Relaxed structures from a DFT study of Si on Hf's site in HfO2 (P21/c)

They can include metastable forms and reference structures, such as a clean host or a free molecule. Learned potentials proposed many of the starting structures, and made any amorphous part.

A periodic cell (Hf23O48Si, charge +2), relaxed in r2SCAN:
72
Lattice="5.9776 -5.1817 -5.2301 5.9776 5.1817 -5.2301 3.3847 0 10.4407" pbc="T T T"
O 8.543 0.898 -7.07
Hf 10.216 -0.296 -6.766
Hf 7.329 -2.772 -6.32
Hf 7.345 2.33 -6.339
O 9.024 -1.706 -5.983
O 10.892 1.258 -5.394
O 6.188 -1.255 -5.119
O 11.354 -1.254 -5.057
O 6.299 3.854 -5.016
O 8.084 1.731 -4.404
O 7.984 -3.304 -4.336
Hf 9.865 2.635 -4.267
Hf 9.822 -2.339 -4.093
O 7.304 4.476 -4.141
Hf 4.651 2.757 -4.027
Si 6.864 -4.333 -3.683
Hf 6.895 0.194 -3.697
Hf 12.061 0.176 -3.697
O 8.648 -0.835 -3.408
O 5.453 -3.859 -2.831
O 10.503 1.306 -2.757
O 5.321 1.218 -2.73
O 5.805 -1.365 -2.506
O 10.965 -1.34 -2.468
O 5.609 3.657 -2.377
O 7.659 -4.353 -2.104
O 2.531 0.891 -1.765
O 7.643 0.86 -1.801
O 12.789 0.905 -1.815
Hf 4.245 -0.218 -1.51
Hf 9.362 -0.212 -1.53
Hf 14.473 -0.185 -1.508
Hf 6.504 -2.778 -1.104
Hf 6.459 2.347 -1.074
O 8.21 -1.754 -0.827
O 3.074 -1.72 -0.757
O 8.145 3.52 -0.827
O 4.866 1.242 -0.08
O 9.993 1.275 -0.144
O 5.436 -1.295 0.096
O 10.483 -1.256 0.124
O 7.268 -3.553 0.702
O 12.306 1.71 0.746
O 7.197 1.717 0.831
Hf 8.918 -2.361 1.101
Hf 8.916 2.799 1.087
Hf 6 0.231 1.525
Hf 11.14 0.212 1.51
O 7.672 -0.924 1.823
O 12.815 -0.889 1.804
O 7.775 4.299 1.847
O 9.56 -3.83 2.528
O 4.418 1.342 2.529
O 9.564 1.326 2.479
O 4.567 -1.297 2.605
O 10.037 -1.316 2.727
O 10.06 3.847 2.773
O 6.729 0.852 3.419
Hf 8.474 -0.201 3.694
Hf 3.37 -0.123 3.818
Hf 5.557 -2.81 4.129
Hf 5.643 2.397 4.174
O 7.254 -1.694 4.412
O 7.416 3.444 4.471
O 4.034 1.268 5.15
O 9.165 1.26 5.097
O 9.247 -3.974 5.201
O 4.511 -1.244 5.346
O 6.326 1.709 6.06
Hf 7.989 -2.323 6.278
Hf 5.152 0.216 6.804
O 6.84 -0.894 7.071

A periodic cell (Hf23O48Si, charge +4), relaxed in r2SCAN:
72
Lattice="5.9776 -5.1817 -5.2301 5.9776 5.1817 -5.2301 3.3847 0 10.4407" pbc="T T T"
O 8.621 0.972 -7.064
Hf 10.221 -0.247 -6.746
Hf 7.382 2.405 -6.342
O 8.995 -1.707 -6.004
O 10.89 1.28 -5.399
O 11.292 -1.343 -5.168
O 6.199 -1.186 -5.161
O 6.169 4.262 -5.011
O 7.933 -3.661 -4.396
O 8.061 1.787 -4.395
Hf 9.87 2.632 -4.233
Si 6.602 -4.661 -4.118
Hf 9.707 -2.455 -4.144
Hf 11.985 0.044 -3.757
Hf 6.888 0.244 -3.718
O 8.559 -0.927 -3.45
O 5.582 -3.899 -2.912
O 7.385 4.714 -2.871
O 10.447 1.225 -2.798
O 5.323 1.44 -2.709
O 10.921 -1.408 -2.575
O 5.737 -1.282 -2.558
O 6.208 3.879 -2.459
O 12.782 0.958 -1.991
O 7.624 0.779 -1.815
O 2.519 0.951 -1.842
Hf 9.366 -0.235 -1.578
Hf 14.437 -0.177 -1.606
Hf 4.178 -0.152 -1.535
Hf 6.416 -2.635 -1.185
Hf 6.525 2.272 -1.023
O 8.212 -1.803 -0.87
O 8.236 3.337 -0.819
O 7.441 -4.426 -0.67
O 3.015 -1.575 -0.637
O 10.043 1.239 -0.165
O 4.864 1.196 -0.062
O 5.449 -1.332 0.075
O 10.524 -1.252 0.079
O 7.352 -3.653 0.622
O 12.367 1.674 0.689
O 7.227 1.625 0.816
Hf 9.025 -2.316 1.058
Hf 8.947 2.747 1.083
Hf 5.976 0.177 1.531
Hf 11.206 0.225 1.482
O 7.667 -1.007 1.81
O 7.739 4.247 1.768
O 12.971 -0.893 1.868
O 9.571 -3.806 2.453
O 4.309 1.249 2.534
O 9.651 1.302 2.455
O 4.617 -1.363 2.616
O 10.081 -1.293 2.671
O 10.043 3.857 2.75
O 6.744 0.863 3.351
Hf 8.482 -0.188 3.648
Hf 3.337 -0.217 3.872
Hf 5.578 -2.829 4.079
Hf 10.682 -2.746 4.052
Hf 5.612 2.353 4.108
O 7.234 -1.637 4.41
O 7.316 3.49 4.38
O 9.103 -3.808 5.026
O 9.18 1.362 5.047
O 4.054 1.263 5.127
O 4.502 -1.235 5.315
O 6.382 1.712 5.976
Hf 8.002 -2.289 6.229
Hf 8.071 2.812 6.213
Hf 5.163 0.243 6.745
O 6.8 -0.909 7.083

A periodic cell (Hf23O48Si, charge -2), relaxed in r2SCAN:
72
Lattice="5.9776 -5.1817 -5.2301 5.9776 5.1817 -5.2301 3.3847 0 10.4407" pbc="T T T"
O 8.402 0.796 -7.002
Hf 10.202 -0.226 -6.778
Hf 7.287 -2.855 -6.31
Hf 7.267 2.382 -6.321
O 8.992 -1.724 -5.999
O 10.833 1.226 -5.257
O 6.101 3.754 -5.319
O 6.239 -1.293 -5.1
O 11.347 -1.27 -5.082
O 8.097 -3.491 -4.423
O 8.017 1.764 -4.389
Hf 9.78 -2.36 -4.154
Hf 9.757 2.793 -4.15
Hf 6.859 0.195 -3.721
Hf 11.971 0.206 -3.685
O 8.604 -0.865 -3.422
O 5.305 1.258 -2.76
O 10.393 1.341 -2.712
O 5.072 -3.715 -2.524
O 5.858 -1.328 -2.506
O 10.888 -1.324 -2.484
O 5.615 3.689 -2.406
O 7.682 -4.257 -1.899
O 2.524 0.846 -1.824
O 7.619 0.868 -1.816
O 12.725 0.887 -1.849
Hf 4.232 -0.254 -1.553
Hf 9.312 -0.229 -1.521
Hf 14.478 -0.228 -1.528
Hf 6.396 -2.845 -1.106
Hf 6.415 2.348 -1.108
O 3.047 -1.751 -0.808
O 8.138 -1.725 -0.809
O 8.149 3.476 -0.839
O 4.877 1.231 -0.132
O 9.973 1.249 -0.121
O 5.364 -1.285 0.103
O 10.436 -1.268 0.127
O 7.205 -3.525 0.754
O 7.191 1.701 0.796
O 12.28 1.696 0.798
Hf 8.895 -2.4 1.068
Hf 8.9 2.806 1.067
Hf 6.013 0.209 1.516
Hf 11.107 0.205 1.539
Si 1.341 0.32 1.627
O 7.706 -0.911 1.803
O 12.791 -0.884 1.8
O 2.759 -0.75 1.783
O 7.713 4.275 1.816
O 9.6 -3.888 2.41
O 4.474 1.344 2.482
O 9.514 1.333 2.477
O 10.079 3.837 2.642
O 10.003 -1.372 2.728
O 4.967 -1.347 2.733
O 6.77 0.883 3.393
Hf 8.461 -0.256 3.712
Hf 3.402 -0.223 3.707
Hf 5.588 -2.825 4.145
Hf 5.593 2.379 4.138
O 7.243 -1.678 4.442
O 7.169 3.558 4.445
O 8.987 -3.792 4.894
O 9.117 1.179 5.099
O 4.028 1.251 5.081
O 4.491 -1.262 5.315
O 6.354 1.701 6.002
Hf 8.092 -2.48 6.318
Hf 8.069 2.852 6.302
Hf 5.194 0.192 6.723
O 6.894 -0.921 7.024

A periodic cell (Hf23O48Si, charge -1, atomic moments summing to 0.6 μB), relaxed in r2SCAN:
72
Lattice="5.9776 -5.1817 -5.2301 5.9776 5.1817 -5.2301 3.3847 0 10.4407" pbc="T T T"
O 8.418 0.827 -7.015
Hf 10.197 -0.217 -6.788
Hf 7.263 -2.829 -6.333
Hf 7.267 2.397 -6.317
O 8.99 -1.735 -5.991
O 10.822 1.247 -5.288
O 6.152 3.826 -5.254
O 6.226 -1.274 -5.106
O 11.334 -1.261 -5.089
O 8.047 -3.523 -4.405
O 8.018 1.757 -4.393
Hf 9.786 -2.341 -4.153
Hf 9.755 2.776 -4.165
Hf 6.851 0.205 -3.719
Hf 11.987 0.211 -3.692
O 8.587 -0.877 -3.423
O 5.302 1.29 -2.756
O 10.402 1.333 -2.728
O 5.153 -3.75 -2.587
O 5.83 -1.315 -2.501
O 10.887 -1.326 -2.495
O 5.674 3.749 -2.435
O 7.658 -4.278 -1.937
O 12.735 0.898 -1.855
O 2.505 0.862 -1.812
O 7.615 0.876 -1.819
Hf 4.218 -0.232 -1.552
Hf 9.309 -0.223 -1.528
Hf 14.483 -0.216 -1.523
Hf 6.374 -2.808 -1.106
Hf 6.419 2.365 -1.114
O 3.046 -1.736 -0.801
O 8.136 -1.734 -0.827
O 8.15 3.493 -0.835
O 4.866 1.248 -0.133
O 9.971 1.255 -0.129
O 5.358 -1.275 0.106
O 10.433 -1.264 0.121
O 7.207 -3.532 0.721
O 7.183 1.712 0.788
O 12.281 1.701 0.788
Hf 8.882 -2.387 1.058
Hf 8.893 2.811 1.071
Hf 6.008 0.226 1.507
Hf 11.1 0.215 1.537
Si 1.456 0.38 1.698
O 7.69 -0.909 1.799
O 12.791 -0.885 1.808
O 2.662 -0.768 1.777
O 7.713 4.281 1.816
O 9.586 -3.867 2.42
O 4.444 1.339 2.475
O 9.512 1.337 2.476
O 9.993 -1.353 2.725
O 4.903 -1.34 2.723
O 10.062 3.844 2.663
O 6.75 0.888 3.385
Hf 3.434 -0.232 3.74
Hf 8.449 -0.235 3.707
Hf 5.586 -2.828 4.14
Hf 5.596 2.389 4.143
O 7.236 -1.673 4.433
O 7.215 3.542 4.436
O 9.013 -3.801 4.939
O 9.111 1.216 5.094
O 4.018 1.252 5.078
O 4.494 -1.257 5.324
O 6.344 1.715 6.003
Hf 8.076 -2.455 6.31
Hf 8.08 2.867 6.302
Hf 5.191 0.211 6.731
O 6.878 -0.903 7.03

A periodic cell (Hf23O48Si, charge +1, atomic moments summing to 0.9 μB), relaxed in r2SCAN:
72
Lattice="5.9776 -5.1817 -5.2301 5.9776 5.1817 -5.2301 3.3847 0 10.4407" pbc="T T T"
O 8.557 0.903 -7.101
Hf 10.23 -0.289 -6.761
Hf 7.321 -2.819 -6.36
Hf 7.391 2.32 -6.378
O 8.976 -1.721 -5.961
O 10.864 1.261 -5.458
O 11.282 -1.29 -5.067
O 6.181 -1.186 -5.099
O 6.215 4.506 -4.81
O 8.066 1.698 -4.462
O 7.846 -3.619 -4.43
Hf 9.735 -2.406 -4.113
Hf 4.699 2.87 -4.091
Hf 9.713 2.856 -4.146
Hf 6.877 0.229 -3.711
Hf 11.968 0.215 -3.745
O 8.54 -0.946 -3.391
O 5.544 -4.005 -2.976
O 5.309 1.277 -2.758
O 10.401 1.326 -2.801
O 5.746 -1.398 -2.481
O 10.891 -1.355 -2.495
O 5.749 3.749 -2.406
O 7.62 -4.342 -1.943
O 12.705 0.897 -1.885
O 2.53 0.905 -1.84
O 7.631 0.87 -1.833
Hf 14.416 -0.187 -1.564
Hf 4.223 -0.222 -1.529
Hf 9.333 -0.238 -1.543
Hf 6.461 -2.837 -1.136
Hf 6.449 2.333 -1.072
O 3.022 -1.681 -0.773
O 8.149 -1.726 -0.804
O 8.139 3.474 -0.773
O 9.988 1.247 -0.16
O 4.854 1.247 -0.119
O 5.348 -1.273 0.134
O 10.469 -1.272 0.109
O 7.225 -3.542 0.715
O 7.198 1.675 0.805
O 12.31 1.676 0.758
Hf 8.89 -2.381 1.067
Hf 8.889 2.807 1.099
Hf 6.004 0.203 1.519
Hf 11.129 0.197 1.486
Si 1.11 0.292 1.672
O 7.694 -0.926 1.841
O 2.459 -0.827 1.814
O 7.69 4.272 1.828
O 12.789 -0.946 1.86
O 9.576 -3.866 2.425
O 4.429 1.308 2.48
O 9.582 1.295 2.454
O 4.836 -1.337 2.735
O 10.029 -1.339 2.73
O 10.004 3.83 2.808
O 6.766 0.881 3.404
Hf 3.355 -0.225 3.723
Hf 8.483 -0.197 3.692
Hf 5.549 -2.828 4.127
Hf 5.616 2.379 4.15
O 7.269 -1.699 4.435
O 7.363 3.5 4.474
O 8.891 -3.681 4.834
O 4.045 1.256 5.07
O 9.162 1.39 5.064
O 4.485 -1.272 5.375
O 6.37 1.717 6.014
Hf 8.041 -2.388 6.315
Hf 5.181 0.229 6.729
O 6.826 -0.924 7.057

A periodic cell (Hf23O48Si, charge +3, atomic moments summing to 0.9 μB), relaxed in r2SCAN:
72
Lattice="5.9776 -5.1817 -5.2301 5.9776 5.1817 -5.2301 3.3847 0 10.4407" pbc="T T T"
O 8.593 1.003 -7.091
Hf 10.228 -0.3 -6.77
Hf 7.37 2.409 -6.332
O 8.982 -1.709 -5.988
O 10.875 1.286 -5.398
O 6.201 -1.203 -5.163
O 11.281 -1.33 -5.095
O 6.226 4.239 -4.946
O 7.943 -3.602 -4.418
O 8.062 1.778 -4.384
Hf 9.861 2.654 -4.231
Si 6.692 -4.712 -4.074
Hf 9.74 -2.433 -4.132
Hf 4.699 2.841 -4.103
Hf 11.984 0.062 -3.741
Hf 6.89 0.223 -3.734
O 8.576 -0.929 -3.434
O 5.675 -3.976 -2.895
O 10.446 1.241 -2.79
O 5.312 1.255 -2.767
O 5.738 -1.367 -2.572
O 10.935 -1.378 -2.529
O 5.69 3.703 -2.408
O 12.793 0.963 -1.973
O 7.609 0.791 -1.823
O 2.524 0.93 -1.841
Hf 4.191 -0.186 -1.554
Hf 9.345 -0.228 -1.57
Hf 14.445 -0.184 -1.575
Hf 6.414 -2.673 -1.174
Hf 6.451 2.309 -1.109
O 8.204 -1.813 -0.871
O 8.192 3.384 -0.894
O 7.442 -4.445 -0.621
O 3.011 -1.584 -0.637
O 10.024 1.263 -0.175
O 4.852 1.209 -0.102
O 5.45 -1.321 0.062
O 10.497 -1.234 0.088
O 7.351 -3.646 0.643
O 12.369 1.671 0.676
O 7.195 1.667 0.786
Hf 9.025 -2.312 1.061
Hf 8.905 2.761 1.05
Hf 5.991 0.203 1.506
Hf 11.172 0.26 1.49
O 7.669 -0.986 1.797
O 12.818 -0.893 1.838
O 7.734 4.253 1.788
O 1.936 -0.273 2.153
O 9.578 -3.803 2.448
O 9.591 1.329 2.448
O 4.352 1.278 2.517
O 4.681 -1.358 2.624
O 10.056 -1.284 2.683
O 10.036 3.869 2.765
O 6.749 0.88 3.349
Hf 8.479 -0.172 3.658
Hf 3.366 -0.192 3.822
Hf 10.685 -2.759 4.044
Hf 5.58 -2.82 4.078
Hf 5.649 2.377 4.143
O 7.244 -1.635 4.415
O 7.348 3.507 4.437
O 9.132 -3.836 5.037
O 4.07 1.275 5.116
O 9.181 1.358 5.054
O 4.488 -1.244 5.319
O 6.381 1.711 6.006
Hf 8.018 -2.324 6.223
Hf 5.17 0.231 6.744
O 6.795 -0.944 7.073

A periodic cell (Hf23O48Si, charge +2), relaxed in r2SCAN:
72
Lattice="5.9776 -5.1817 -5.2301 5.9776 5.1817 -5.2301 3.3847 0 10.4407" pbc="T T T"
O 8.49 0.883 -7.04
Hf 10.2 -0.176 -6.753
Hf 7.342 2.356 -6.315
O 9.034 -1.761 -5.911
O 10.846 1.303 -5.374
O 6.253 -1.226 -5.132
O 11.392 -1.204 -5.107
O 6.15 4.155 -4.872
O 7.088 -3.897 -4.568
O 8.075 1.694 -4.435
Hf 9.748 2.835 -4.156
Hf 9.975 -2.266 -4.115
Hf 6.894 0.21 -3.714
Hf 12.05 0.278 -3.698
O 8.594 -0.963 -3.408
O 5.282 -3.997 -2.804
O 5.341 1.349 -2.722
O 10.466 1.351 -2.749
O 5.779 -1.363 -2.507
O 10.975 -1.3 -2.509
O 5.904 3.895 -2.461
O 7.547 -4.36 -2.049
O 2.538 0.939 -1.815
O 7.659 0.865 -1.832
O 12.824 0.949 -1.835
Hf 4.215 -0.196 -1.519
Hf 9.36 -0.222 -1.537
Hf 14.461 -0.243 -1.524
Hf 6.441 -2.831 -1.16
Hf 6.505 2.34 -1.085
O 3.031 -1.69 -0.785
O 8.162 -1.738 -0.85
O 8.169 3.491 -0.796
O 4.867 1.298 -0.107
O 10.01 1.263 -0.139
O 10.478 -1.257 0.088
O 5.357 -1.242 0.104
O 7.245 -3.522 0.677
O 7.204 1.708 0.786
O 12.346 1.687 0.769
Hf 8.896 -2.367 1.032
Hf 8.919 2.813 1.092
Hf 6.014 0.208 1.509
Hf 11.134 0.226 1.49
O 2.441 -0.862 1.78
O 7.696 -0.913 1.816
Si 0.867 -0.13 1.819
O 7.744 4.296 1.847
O 12.795 -0.959 1.895
O 9.579 -3.821 2.447
O 9.579 1.336 2.471
O 4.415 1.371 2.464
O 4.837 -1.294 2.712
O 10.036 -1.289 2.677
O 10.044 3.859 2.795
O 6.747 0.878 3.389
Hf 3.341 -0.194 3.681
Hf 8.458 -0.191 3.693
Hf 10.728 -2.695 3.965
Hf 5.586 -2.783 4.142
Hf 5.596 2.368 4.139
O 7.33 3.463 4.438
O 7.305 -1.692 4.455
O 9.22 -3.766 5.033
O 4.008 1.252 5.062
O 9.136 1.312 5.092
O 4.507 -1.261 5.361
O 6.328 1.704 5.999
Hf 8.044 -2.355 6.342
Hf 8.035 2.816 6.325
Hf 5.153 0.222 6.739
O 6.854 -0.881 7.061

A periodic cell (Hf23O48Si, charge +2), relaxed in r2SCAN:
72
Lattice="5.9776 -5.1817 -5.2301 5.9776 5.1817 -5.2301 3.3847 0 10.4407" pbc="T T T"
O 8.557 0.973 -7.076
Hf 10.199 -0.318 -6.776
Hf 7.379 2.39 -6.312
O 8.981 -1.698 -5.978
O 10.871 1.26 -5.464
O 11.311 -1.287 -5.065
O 6.184 -1.189 -5.143
O 6.268 4.265 -4.889
O 7.908 -3.515 -4.465
O 8.095 1.773 -4.369
Hf 9.923 2.618 -4.265
Si 6.668 -4.621 -4.094
Hf 9.754 -2.415 -4.123
Hf 4.688 2.815 -4.078
Hf 12.057 0.139 -3.737
Hf 6.899 0.217 -3.714
O 8.586 -0.922 -3.418
O 5.568 -3.946 -2.949
O 5.322 1.215 -2.766
O 10.475 1.235 -2.791
O 5.761 -1.388 -2.539
O 10.933 -1.396 -2.503
O 5.585 3.628 -2.365
O 12.77 0.873 -1.863
O 7.63 0.809 -1.805
O 2.536 0.927 -1.828
O 7.64 -4.487 -1.638
Hf 9.366 -0.248 -1.554
Hf 4.233 -0.2 -1.537
Hf 14.461 -0.205 -1.544
Hf 6.471 -2.766 -1.166
Hf 6.472 2.326 -1.083
O 8.203 -1.797 -0.867
O 8.214 3.393 -0.821
O 3.011 -1.584 -0.616
O 10.015 1.244 -0.158
O 4.864 1.232 -0.106
O 5.445 -1.303 0.05
O 10.471 -1.27 0.101
O 7.2 -3.511 0.715
O 12.338 1.682 0.724
O 7.189 1.7 0.827
Hf 8.89 -2.38 1.065
Hf 8.921 2.766 1.078
Hf 6.003 0.21 1.503
Hf 11.127 0.218 1.491
O 7.691 -0.91 1.806
O 12.794 -0.892 1.812
O 7.779 4.285 1.801
O 1.754 -0.172 2.369
O 9.565 -3.835 2.458
O 4.382 1.268 2.499
O 9.571 1.322 2.47
O 4.7 -1.387 2.598
O 10.027 -1.299 2.697
O 10.06 3.85 2.789
O 6.723 0.855 3.395
Hf 8.475 -0.17 3.672
Hf 3.469 -0.246 3.819
Hf 10.69 -2.755 4.045
Hf 5.597 -2.854 4.108
Hf 5.631 2.384 4.158
O 7.251 -1.674 4.401
O 7.38 3.463 4.444
O 9.112 -3.827 5.018
O 4.059 1.241 5.123
O 9.194 1.368 5.081
O 4.54 -1.275 5.343
O 6.372 1.707 6.033
Hf 8.009 -2.324 6.249
Hf 5.17 0.232 6.768
O 6.807 -0.942 7.092

A periodic cell (Hf23O48Si, charge +1, atomic moments summing to 0.9 μB), relaxed in r2SCAN:
72
Lattice="5.9776 -5.1817 -5.2301 5.9776 5.1817 -5.2301 3.3847 0 10.4407" pbc="T T T"
O 8.553 0.975 -7.088
Hf 10.213 -0.297 -6.76
Hf 7.338 2.39 -6.343
O 8.957 -1.69 -5.988
O 10.789 1.32 -5.415
O 11.274 -1.269 -5.077
O 6.184 -1.184 -5.145
O 6.253 4.266 -4.934
O 7.918 -3.575 -4.469
O 8.024 1.762 -4.396
Hf 9.748 2.789 -4.173
Hf 9.724 -2.401 -4.141
Hf 6.866 0.217 -3.723
Hf 11.975 0.191 -3.745
O 8.548 -0.925 -3.413
O 5.808 -4.091 -2.929
O 5.291 1.214 -2.783
O 10.385 1.31 -2.784
O 5.713 -1.444 -2.541
O 10.905 -1.338 -2.515
O 5.606 3.635 -2.382
O 12.688 0.881 -1.857
O 7.579 0.796 -1.804
O 2.506 0.911 -1.849
Hf 4.192 -0.208 -1.572
Hf 9.335 -0.225 -1.552
Hf 14.425 -0.148 -1.548
Hf 6.411 -2.744 -1.084
Hf 6.441 2.319 -1.083
O 7.463 -4.485 -1.038
O 8.171 -1.765 -0.844
O 8.202 3.331 -0.838
O 2.985 -1.616 -0.699
O 4.833 1.247 -0.121
O 9.996 1.255 -0.143
O 5.363 -1.256 0.087
O 10.47 -1.242 0.096
O 12.339 1.686 0.736
O 7.145 1.728 0.843
O 7.138 -3.378 0.861
Hf 8.92 -2.341 1.071
Hf 8.874 2.802 1.084
Si 0.986 0.306 1.279
Hf 5.966 0.227 1.523
Hf 11.128 0.242 1.497
O 7.691 -0.862 1.797
O 12.796 -0.881 1.825
O 7.726 4.341 1.767
O 2.225 -0.575 1.99
O 9.561 -3.828 2.421
O 4.365 1.329 2.504
O 9.562 1.336 2.466
O 4.765 -1.339 2.662
O 10.012 -1.302 2.693
O 10.01 3.866 2.773
O 6.713 0.882 3.401
Hf 8.445 -0.169 3.673
Hf 3.303 -0.215 3.763
Hf 5.549 -2.805 4.113
Hf 10.654 -2.791 4.053
Hf 5.596 2.399 4.144
O 7.236 -1.66 4.41
O 7.354 3.492 4.435
O 9.048 -3.772 4.936
O 4.032 1.271 5.096
O 9.145 1.368 5.061
O 4.474 -1.257 5.336
O 6.345 1.735 6.019
Hf 8.06 -2.392 6.218
Hf 8.055 2.839 6.34
Hf 5.156 0.223 6.722
O 6.809 -0.936 7.036

A periodic cell (Hf23O48Si), relaxed in r2SCAN:
72
Lattice="5.9776 -5.1817 -5.2301 5.9776 5.1817 -5.2301 3.3847 0 10.4407" pbc="T T T"
O 8.424 0.855 -6.999
Hf 10.193 -0.223 -6.732
Hf 7.262 -2.795 -6.339
Hf 7.358 2.357 -6.301
O 8.959 -1.721 -5.925
O 10.846 1.236 -5.299
O 6.2 -1.164 -5.095
O 11.294 -1.291 -5.015
O 6.366 4.41 -4.708
O 7.957 -3.661 -4.453
O 8.069 1.738 -4.388
Hf 9.744 -2.382 -4.109
Hf 9.818 2.756 -4.14
Hf 4.697 2.898 -4.022
Hf 6.868 0.235 -3.682
Hf 11.988 0.194 -3.68
O 8.569 -0.912 -3.381
O 5.307 1.284 -2.721
O 10.415 1.317 -2.715
O 5.119 -3.785 -2.632
O 5.818 -1.327 -2.488
O 10.912 -1.334 -2.442
O 5.646 3.732 -2.326
O 7.498 -4.446 -2.105
O 12.74 0.951 -1.855
O 2.516 0.902 -1.81
O 7.623 0.871 -1.783
Hf 4.219 -0.229 -1.522
Hf 9.319 -0.233 -1.503
Hf 14.462 -0.092 -1.474
Hf 6.389 -2.866 -1.164
Hf 6.426 2.346 -1.041
O 8.156 -1.793 -0.849
O 3.068 -1.727 -0.765
O 8.122 3.506 -0.766
O 4.854 1.23 -0.09
O 9.961 1.258 -0.106
O 5.392 -1.3 0.132
O 10.441 -1.261 0.143
O 7.243 -3.604 0.661
O 7.178 1.704 0.834
O 12.28 1.697 0.8
Hf 8.859 -2.389 1.055
Hf 8.869 2.826 1.146
Si 1.418 0.15 1.509
Hf 5.99 0.217 1.541
Hf 11.08 0.22 1.538
O 2.678 -0.857 1.784
O 7.673 -0.924 1.837
O 12.76 -0.897 1.881
O 7.705 4.288 1.897
O 9.581 -3.853 2.419
O 4.413 1.325 2.504
O 9.536 1.344 2.498
O 9.98 -1.326 2.74
O 4.882 -1.325 2.783
O 10.02 3.875 2.869
O 6.772 0.946 3.398
Hf 3.372 -0.219 3.748
Hf 8.449 -0.194 3.731
Hf 5.568 -2.798 4.188
Hf 5.643 2.415 4.184
O 7.186 -1.59 4.481
O 7.4 3.566 4.546
O 8.958 -3.644 4.9
O 4.061 1.264 5.07
O 9.145 1.398 5.124
O 4.447 -1.254 5.415
O 6.369 1.747 6.05
Hf 8.054 -2.411 6.331
Hf 5.19 0.235 6.763
O 6.841 -0.903 7.082

A periodic cell (Hf47O96Si), relaxed in r2SCAN:
144
Lattice="-4.249 10.3634 -5.2171 -4.249 -10.3634 -5.2171 -6.8419 0 10.4537" pbc="T T T"
O -8.813 -1.453 -7.571
O -6.97 0.732 -7.327
O -6.835 -4.27 -7.049
Hf -10.239 -0.201 -6.74
Hf -8.08 2.328 -6.381
Hf -8.042 -2.826 -6.273
O -6.309 3.405 -6.082
O -6.323 -1.691 -6.01
O -4.648 -8.85 -5.541
O -4.483 1.249 -5.371
O -4.485 -3.906 -5.331
O -9.594 1.251 -5.296
O -4.436 6.538 -5.331
O -9.12 -1.263 -5.036
O -7.228 1.606 -4.552
O -7.268 -3.471 -4.389
O -7.236 6.93 -4.374
Hf -5.588 2.791 -4.169
Hf -5.553 -7.589 -4.124
Hf -10.681 -2.376 -4.116
Hf -5.56 -2.38 -4.111
Hf -5.522 8.068 -4.034
Hf -8.44 -4.976 -3.681
Hf -3.357 -4.961 -3.685
Hf -8.453 0.205 -3.689
Hf -3.342 0.224 -3.69
Hf -8.449 5.411 -3.694
Hf -3.35 5.409 -3.691
O -6.739 -6.056 -3.383
O -11.861 -0.892 -3.379
O -6.736 -0.895 -3.382
O -6.772 4.263 -3.424
O -10.017 -3.856 -2.709
O -4.889 -3.832 -2.705
O -10.02 1.328 -2.712
O -4.927 1.329 -2.749
O -4.922 6.461 -2.732
O -5.092 -8.939 -2.638
O -4.397 -6.486 -2.493
O -9.543 -1.337 -2.457
O -4.394 -1.326 -2.464
O -9.548 3.843 -2.482
O -4.442 3.842 -2.506
O -7.701 -4.308 -1.786
O -2.566 -4.278 -1.786
O -12.823 0.886 -1.815
O -7.693 0.893 -1.824
O -2.622 0.902 -1.825
O -7.714 6.048 -1.802
Hf -5.983 -5.401 -1.52
Hf -11.112 -0.215 -1.514
Hf -5.983 -0.217 -1.517
Hf -5.998 4.955 -1.528
Hf -8.868 -2.808 -1.077
Hf -8.893 2.362 -1.083
Hf -3.787 2.401 -1.077
Hf -8.887 7.549 -1.065
Hf -3.71 -2.774 -1.037
O -7.179 -6.888 -0.778
O -12.255 -1.73 -0.784
O -7.167 -1.711 -0.777
O -7.194 3.465 -0.797
O -2.144 3.56 -0.779
O -7.201 8.654 -0.761
O -1.932 -1.662 -0.717
O -10.449 -3.931 -0.106
O -5.295 -3.915 -0.109
O -10.469 1.245 -0.101
O -5.364 1.264 -0.122
O -10.462 6.421 -0.101
O -5.349 6.428 -0.106
O -4.851 -6.455 0.109
O -9.981 -6.435 0.125
O -9.955 -1.268 0.146
O -4.848 -1.25 0.137
O -10.001 3.896 0.139
O -4.885 3.929 0.124
O -14.937 -0.79 0.504
O -8.142 -8.656 0.808
O -13.23 -3.456 0.816
O -8.135 -3.477 0.821
O -13.331 1.517 0.766
O -8.157 1.706 0.806
O -3.061 1.725 0.799
O -8.15 6.881 0.819
Hf -6.422 -7.564 1.089
Hf -11.485 -2.43 1.082
Hf -6.42 -2.377 1.104
Hf -11.559 2.797 1.101
Hf -6.437 2.802 1.085
Hf -9.308 -4.981 1.545
Si -13.917 0.142 1.501
Hf -9.324 0.212 1.536
Hf -4.223 0.235 1.54
Hf -9.33 5.384 1.517
O -7.619 -6.085 1.846
O -12.64 -0.864 1.775
O -7.621 -0.887 1.831
O -2.539 -0.868 1.84
O -12.737 4.276 1.838
O -7.613 4.3 1.818
O -10.865 -3.859 2.508
O -5.784 -3.864 2.502
O -10.921 1.322 2.498
O -5.809 1.336 2.492
O -10.873 6.502 2.505
O -10.432 -6.519 2.73
O -10.416 3.838 2.729
O -5.292 3.841 2.732
O -10.432 -1.343 2.771
O -5.319 -1.343 2.756
O -10.424 9.038 2.861
O -8.578 -4.322 3.44
O -8.596 0.868 3.422
O -3.511 0.857 3.432
O -8.565 6.047 3.413
Hf -11.996 -5.4 3.728
Hf -6.874 -5.42 3.721
Hf -11.954 -0.241 3.737
Hf -6.868 -0.221 3.716
Hf -11.98 4.967 3.718
Hf -6.839 4.952 3.692
Hf -9.808 -7.996 4.107
Hf -9.756 2.375 4.132
Hf -4.636 2.366 4.14
Hf -9.687 7.522 4.13
Hf -9.744 -2.82 4.166
O -8.044 3.47 4.416
O -8.077 -6.919 4.484
O -8.046 -1.713 4.457
O -6.209 1.256 5.094
O -10.869 3.953 5.337
O -10.835 -6.392 5.352
O -10.84 -1.256 5.367
O -5.743 -1.273 5.39
O -9.024 1.73 6.02
O -9.004 -3.464 6.054
Hf -7.303 2.815 6.301
Hf -7.306 -2.36 6.361
Hf -5.058 0.214 6.747
O -8.483 4.305 7.041
O -8.463 -0.852 7.073
O -6.62 1.325 7.66
Hf -7.722 -0.104 8.975
